Relaxed structures: Co3Ni2Si10

The amount of Al in Co3Ni2Si10 was varied, by putting it in place of one Si atom (next to 2 Co and 2 Ni) in cells of 45, 30 and 15 atoms. In each cell the atoms and the lattice relaxed.

Al substituting for Si (next to 2 Co and 2 Ni) in Co3Ni2Si10 (C2/m), 3.33% Al, relaxed in PBE:
45
Lattice="6.3064 -5.7003 -0.0003 6.3064 5.7003 -0.0003 -4.5868 0 8.1527" pbc="T T T"
Si 8.578 -1.904 0.43
Si 2.271 0.003 0.43
Si 8.548 1.9 0.42
Ni 4.512 -3.8 0.81
Ni 4.579 0.002 0.81
Ni 4.579 3.799 0.81
Al 6.876 -3.8 1.236
Si 6.879 0.004 1.243
Si 6.879 3.796 1.243
Si 5.169 -1.903 2.076
Si -1.137 0.003 2.076
Si 5.15 1.9 2.076
Co 7.433 1.9 2.43
Co 7.47 -1.843 2.459
Co 1.164 -0.058 2.459
Si 3.411 -3.8 2.887
Si 3.43 -0.005 2.886
Si 3.43 3.806 2.886
Si 1.713 -1.921 3.695
Si 8.019 0.021 3.695
Si 1.709 1.9 3.661
Co 4.021 -1.904 4.075
Co -2.285 0.004 4.075
Co 4.019 1.9 4.075
Si 6.328 -1.895 4.482
Si 0.022 -0.005 4.482
Si 6.318 1.9 4.488
Si 4.629 -3.8 5.249
Si 4.606 -0.002 5.266
Si 4.606 3.803 5.266
Co 0.573 -1.904 5.738
Co 6.879 0.004 5.737
Co 0.594 1.9 5.725
Si 2.867 -1.902 6.067
Si 9.174 0.002 6.067
Si 2.873 1.9 6.067
Si 1.146 -3.8 6.924
Si 1.139 -0.003 6.904
Si 1.139 3.803 6.904
Ni 3.476 -3.8 7.285
Ni 3.436 -0.004 7.331
Ni 3.436 3.804 7.331
Si -0.57 -1.897 7.727
Si 5.737 -0.003 7.727
Si -0.551 1.9 7.716

Al substituting for Si (next to 2 Co and 2 Ni) in Co3Ni2Si10 (C2/m), 5% Al, relaxed in PBE:
30
Lattice="-6.3207 1.917 0.003 -0.0106 7.6328 0.0056 -1.7184 -1.9118 -8.1217" pbc="T T T"
Si -5.791 0.007 -7.703
Si -5.767 3.815 -7.694
Ni -3.514 -0.004 -7.32
Ni -3.458 3.816 -7.307
Al -7.475 1.915 -6.884
Si -7.474 5.73 -6.868
Si -2.861 1.9 -6.058
Si -2.869 5.73 -6.053
Co -6.878 3.87 -5.664
Co -6.894 7.59 -5.66
Si -4.615 -0.001 -5.239
Si -4.609 3.822 -5.237
Si -6.333 1.912 -4.467
Si -6.318 5.732 -4.429
Co -4.016 1.909 -4.063
Co -4.011 5.729 -4.053
Si -1.707 1.911 -3.645
Si -1.712 5.722 -3.644
Si -3.409 3.816 -2.893
Si -3.432 7.637 -2.875
Co -1.149 -0.002 -2.41
Co -1.143 3.819 -2.402
Si -5.177 1.913 -2.075
Si -5.175 5.733 -2.067
Si -0.579 1.907 -1.235
Si -0.588 5.726 -1.238
Ni -4.574 3.825 -0.866
Ni -4.611 7.636 -0.814
Si -2.295 3.82 -0.418
Si -2.311 7.632 -0.414

Al substituting for Si (next to 2 Co and 2 Ni) in Co3Ni2Si10 (C2/m), 10% Al, relaxed in PBE:
15
Lattice="0 -3.8193 0 -6.3382 1.9097 -0.007 -1.7377 1.9097 -8.1494" pbc="T T T"
Si -5.82 0 -7.738
Ni -3.535 0 -7.349
Al -7.509 1.91 -6.92
Si -2.867 -1.91 -6.083
Co -6.884 0 -5.652
Si -4.62 0 -5.259
Si -6.336 1.91 -4.463
Co -4.016 -1.91 -4.081
Si -1.713 -1.91 -3.652
Si -3.418 0 -2.912
Co -1.154 0 -2.412
Si -5.195 1.91 -2.097
Si -0.586 -1.91 -1.241
Ni -4.599 0 -0.889
Si -2.317 0 -0.425
